Relaxed structures: RbFeF4

In RbFeF4, every F atom was replaced by H, Cl or Br. Each began in the structure of RbFeF4, and the atoms and the lattice relaxed within its symmetry.

RbFeF4 (P4/mmm), spin-polarized, unstable to distortion according to a learned potential, relaxed in PBEsol:
{"group": "P4/mmm", "cell": {"a": 3.886, "c": 6.405}, "sites": [["F", "2e", 0, 0.5, 0.5], ["F", "2h", 0.5, 0.5, 0.2057], ["Fe", "1d", 0.5, 0.5, 0.5], ["Rb", "1a", 0, 0, 0]]}
